Relaxed structures: Li3NbS2Se2

Biaxial strain was applied to Li3NbS2Se2 in the (100) plane. Positive strain is tensile. Indices refer to the conventional cell of the ordered crystal (Cmm2). The atoms and the rest of the lattice relaxed, so that the only stress is the imposed one.

Li3NbS2Se2 (Cmm2), relaxed in HSE06 (VASP):
{"group": "Cmm2", "cell": {"a": 8.501, "b": 8.985, "c": 6.179}, "sites": [["Li", "2a", 0, 0, 0.9949], ["Li", "4c", 0.25, 0.25, 0.5085], ["Nb", "2a", 0, 0, 0.5006], ["S", "4e", 0, 0.2042, 0.7135], ["Se", "4d", 0.2308, 0, 0.2796]]}

Li3NbS2Se2 (Cmm2), relaxed in SOGGA (VASP):
{"group": "Cmm2", "cell": {"a": 8.389, "b": 8.798, "c": 6.081}, "sites": [["Li", "2a", 0, 0, 0.9927], ["Li", "4c", 0.25, 0.25, 0.5114], ["Nb", "2a", 0, 0, 0.4991], ["S", "4e", 0, 0.2085, 0.7169], ["Se", "4d", 0.2346, 0, 0.2752]]}

Li3NbS2Se2 (Cmm2), -1.6% biaxial strain in the (100) plane, relaxed in HSE06 (VASP):
{"group": "Cmm2", "cell": {"a": 8.597, "b": 8.847, "c": 6.081}, "sites": [["Li", "2a", 0, 0, 0.9935], ["Li", "4c", 0.25, 0.25, 0.5117], ["Nb", "2a", 0, 0, 0.4992], ["S", "4e", 0, 0.2076, 0.7152], ["Se", "4d", 0.2289, 0, 0.2762]]}

Li3NbS2Se2 (Cmm2), -1.6% biaxial strain in the (100) plane, relaxed in PBEsol (VASP):
{"group": "Cmm2", "cell": {"a": 8.522, "b": 8.698, "c": 6.007}, "sites": [["Li", "2a", 0, 0, 0.9913], ["Li", "4c", 0.25, 0.25, 0.5158], ["Nb", "2a", 0, 0, 0.4972], ["S", "4e", 0, 0.2115, 0.7175], ["Se", "4d", 0.2319, 0, 0.2718]]}

Li3NbS2Se2 (Cmm2), -1.6% biaxial strain in the (100) plane, relaxed in r2SCAN (VASP):
{"group": "Cmm2", "cell": {"a": 8.578, "b": 8.761, "c": 6.051}, "sites": [["Li", "2a", 0, 0, 0.9902], ["Li", "4c", 0.25, 0.25, 0.5176], ["Nb", "2a", 0, 0, 0.4963], ["S", "4e", 0, 0.2104, 0.716], ["Se", "4d", 0.2308, 0, 0.2726]]}

Li3NbS2Se2 (Cmm2), -1.6% biaxial strain in the (100) plane, relaxed in SOGGA (VASP):
{"group": "Cmm2", "cell": {"a": 8.503, "b": 8.651, "c": 5.984}, "sites": [["Li", "2a", 0, 0, 0.9913], ["Li", "4c", 0.25, 0.25, 0.5164], ["Nb", "2a", 0, 0, 0.4969], ["S", "4e", 0, 0.2122, 0.7178], ["Se", "4d", 0.2321, 0, 0.2711]]}

Li3NbS2Se2 (Cmm2), -0.8% biaxial strain in the (100) plane, relaxed in HSE06 (VASP):
{"group": "Cmm2", "cell": {"a": 8.546, "b": 8.919, "c": 6.131}, "sites": [["Li", "2a", 0, 0, 0.9942], ["Li", "4c", 0.25, 0.25, 0.51], ["Nb", "2a", 0, 0, 0.5], ["S", "4e", 0, 0.2058, 0.7144], ["Se", "4d", 0.2299, 0, 0.278]]}

Li3NbS2Se2 (Cmm2), -0.8% biaxial strain in the (100) plane, relaxed in PBEsol (VASP):
{"group": "Cmm2", "cell": {"a": 8.468, "b": 8.768, "c": 6.056}, "sites": [["Li", "2a", 0, 0, 0.992], ["Li", "4c", 0.25, 0.25, 0.5136], ["Nb", "2a", 0, 0, 0.4981], ["S", "4e", 0, 0.2097, 0.717], ["Se", "4d", 0.233, 0, 0.2737]]}

Li3NbS2Se2 (Cmm2), -0.8% biaxial strain in the (100) plane, relaxed in r2SCAN (VASP):
{"group": "Cmm2", "cell": {"a": 8.509, "b": 8.832, "c": 6.1}, "sites": [["Li", "2a", 0, 0, 0.9928], ["Li", "4c", 0.25, 0.25, 0.511], ["Nb", "2a", 0, 0, 0.4995], ["S", "4e", 0, 0.2088, 0.7167], ["Se", "4d", 0.2321, 0, 0.2756]]}

Li3NbS2Se2 (Cmm2), -0.8% biaxial strain in the (100) plane, relaxed in SOGGA (VASP):
{"group": "Cmm2", "cell": {"a": 8.444, "b": 8.721, "c": 6.033}, "sites": [["Li", "2a", 0, 0, 0.9922], ["Li", "4c", 0.25, 0.25, 0.5135], ["Nb", "2a", 0, 0, 0.4982], ["S", "4e", 0, 0.2105, 0.7175], ["Se", "4d", 0.2334, 0, 0.2732]]}

Li3NbS2Se2 (Cmm2), +0.8% biaxial strain in the (100) plane, relaxed in HSE06 (VASP):
{"group": "Cmm2", "cell": {"a": 8.446, "b": 9.063, "c": 6.23}, "sites": [["Li", "2a", 0, 0, 0.9956], ["Li", "4c", 0.25, 0.25, 0.5064], ["Nb", "2a", 0, 0, 0.5015], ["S", "4e", 0, 0.2025, 0.7128], ["Se", "4d", 0.232, 0, 0.2816]]}

Li3NbS2Se2 (Cmm2), +0.8% biaxial strain in the (100) plane, relaxed in PBEsol (VASP):
{"group": "Cmm2", "cell": {"a": 8.362, "b": 8.91, "c": 6.154}, "sites": [["Li", "2a", 0, 0, 0.9931], ["Li", "4c", 0.25, 0.25, 0.5098], ["Nb", "2a", 0, 0, 0.4998], ["S", "4e", 0, 0.2062, 0.7156], ["Se", "4d", 0.2353, 0, 0.2775]]}

Li3NbS2Se2 (Cmm2), +0.8% biaxial strain in the (100) plane, relaxed in r2SCAN (VASP):
{"group": "Cmm2", "cell": {"a": 8.433, "b": 8.975, "c": 6.198}, "sites": [["Li", "2a", 0, 0, 0.9932], ["Li", "4c", 0.25, 0.25, 0.5104], ["Nb", "2a", 0, 0, 0.4996], ["S", "4e", 0, 0.2052, 0.7142], ["Se", "4d", 0.2336, 0, 0.2784]]}

Li3NbS2Se2 (Cmm2), +0.8% biaxial strain in the (100) plane, relaxed in SOGGA (VASP):
{"group": "Cmm2", "cell": {"a": 8.343, "b": 8.862, "c": 6.13}, "sites": [["Li", "2a", 0, 0, 0.9931], ["Li", "4c", 0.25, 0.25, 0.5099], ["Nb", "2a", 0, 0, 0.4997], ["S", "4e", 0, 0.2069, 0.7161], ["Se", "4d", 0.2355, 0, 0.277]]}

Li3NbS2Se2 (Cmm2), +1.6% biaxial strain in the (100) plane, relaxed in HSE06 (VASP):
{"group": "Cmm2", "cell": {"a": 8.394, "b": 9.135, "c": 6.279}, "sites": [["Li", "2a", 0, 0, 0.9931], ["Li", "4c", 0.25, 0.25, 0.5093], ["Nb", "2a", 0, 0, 0.5002], ["S", "4e", 0, 0.2007, 0.7112], ["Se", "4d", 0.2332, 0, 0.2823]]}

Li3NbS2Se2 (Cmm2), +1.6% biaxial strain in the (100) plane, relaxed in PBEsol (VASP):
{"group": "Cmm2", "cell": {"a": 8.31, "b": 8.981, "c": 6.203}, "sites": [["Li", "2a", 0, 0, 0.9936], ["Li", "4c", 0.25, 0.25, 0.5081], ["Nb", "2a", 0, 0, 0.5006], ["S", "4e", 0, 0.2045, 0.7148], ["Se", "4d", 0.2365, 0, 0.2794]]}

Li3NbS2Se2 (Cmm2), +1.6% biaxial strain in the (100) plane, relaxed in r2SCAN (VASP):
{"group": "Cmm2", "cell": {"a": 8.377, "b": 9.046, "c": 6.248}, "sites": [["Li", "2a", 0, 0, 0.9919], ["Li", "4c", 0.25, 0.25, 0.5097], ["Nb", "2a", 0, 0, 0.5001], ["S", "4e", 0, 0.2035, 0.7135], ["Se", "4d", 0.2349, 0, 0.2802]]}

Li3NbS2Se2 (Cmm2), +1.6% biaxial strain in the (100) plane, relaxed in SOGGA (VASP):
{"group": "Cmm2", "cell": {"a": 8.293, "b": 8.932, "c": 6.179}, "sites": [["Li", "2a", 0, 0, 0.9936], ["Li", "4c", 0.25, 0.25, 0.5083], ["Nb", "2a", 0, 0, 0.5005], ["S", "4e", 0, 0.2052, 0.7153], ["Se", "4d", 0.2367, 0, 0.2788]]}

Li3NbS2Se2 (Cmm2), +1.6% biaxial strain in the (100) plane, other dimensions held, relaxed in HSE06 (VASP):
{"group": "Cmm2", "cell": {"a": 8.495, "b": 9.135, "c": 6.279}, "sites": [["Li", "2a", 0, 0, 0.9934], ["Li", "4c", 0.25, 0.25, 0.5092], ["Nb", "2a", 0, 0, 0.5003], ["S", "4e", 0, 0.2008, 0.7108], ["Se", "4d", 0.2307, 0, 0.2826]]}

Li3NbS2Se2 (Cmm2), +1.6% biaxial strain in the (100) plane, other dimensions held, relaxed in PBEsol (VASP):
{"group": "Cmm2", "cell": {"a": 8.414, "b": 8.981, "c": 6.203}, "sites": [["Li", "2a", 0, 0, 0.9929], ["Li", "4c", 0.25, 0.25, 0.5099], ["Nb", "2a", 0, 0, 0.4999], ["S", "4e", 0, 0.2046, 0.7139], ["Se", "4d", 0.2338, 0, 0.2792]]}

Li3NbS2Se2 (Cmm2), +1.6% biaxial strain in the (100) plane, other dimensions held, relaxed in r2SCAN (VASP):
{"group": "Cmm2", "cell": {"a": 8.473, "b": 9.046, "c": 6.248}, "sites": [["Li", "2a", 0, 0, 0.9929], ["Li", "4c", 0.25, 0.25, 0.5095], ["Nb", "2a", 0, 0, 0.5002], ["S", "4e", 0, 0.2037, 0.7129], ["Se", "4d", 0.2324, 0, 0.2805]]}

Li3NbS2Se2 (Cmm2), +1.6% biaxial strain in the (100) plane, other dimensions held, relaxed in SOGGA (VASP):
{"group": "Cmm2", "cell": {"a": 8.396, "b": 8.932, "c": 6.179}, "sites": [["Li", "2a", 0, 0, 0.9929], ["Li", "4c", 0.25, 0.25, 0.5101], ["Nb", "2a", 0, 0, 0.4998], ["S", "4e", 0, 0.2054, 0.7144], ["Se", "4d", 0.234, 0, 0.2786]]}
